Relaxed structures: Fe3B

In Fe3B, every Fe atom was replaced by Mn, Co or Ni. Each began in the structure of Fe3B, and the atoms and the lattice relaxed within its symmetry.

Fe3B (I-42m), spin-polarized, relaxed in r2SCAN (doubtful):
{"group": "I-42m", "cell": {"a": 8.614, "c": 4.247}, "sites": [["B", "8g", 0, 0.2928, 0.5], ["Fe", "8f", 0, 0.3585, 0], ["Fe", "8i", 0.0944, 0.0944, 0.246], ["Fe", "8i", 0.2002, 0.2002, 0.7363]]}

Mn3B (I-42m), unstable to distortion according to a learned potential, relaxed in r2SCAN:
{"group": "I-42m", "cell": {"a": 8.359, "c": 4.167}, "sites": [["B", "8g", 0, 0.292, 0.5], ["Mn", "8f", 0, 0.356, 0], ["Mn", "8i", 0.0948, 0.0948, 0.2372], ["Mn", "8i", 0.2002, 0.2002, 0.7317]]}

Ni3B (I-42m), held on the lattice of Fe3B, relaxed in PBEsol:
{"group": "I-42m", "cell": {"a": 8.429, "c": 4.144}, "sites": [["B", "8g", 0, 0.2878, 0.5], ["Ni", "8f", 0, 0.3591, 0], ["Ni", "8i", 0.0959, 0.0959, 0.2423], ["Ni", "8i", 0.2005, 0.2005, 0.7216]]}

Ni3B (I-42m), held on the lattice of Fe3B, relaxed in r2SCAN:
{"group": "I-42m", "cell": {"a": 8.616, "c": 4.247}, "sites": [["B", "8g", 0, 0.2867, 0.5], ["Ni", "8f", 0, 0.3595, 0], ["Ni", "8i", 0.0962, 0.0962, 0.2436], ["Ni", "8i", 0.1999, 0.1999, 0.7176]]}
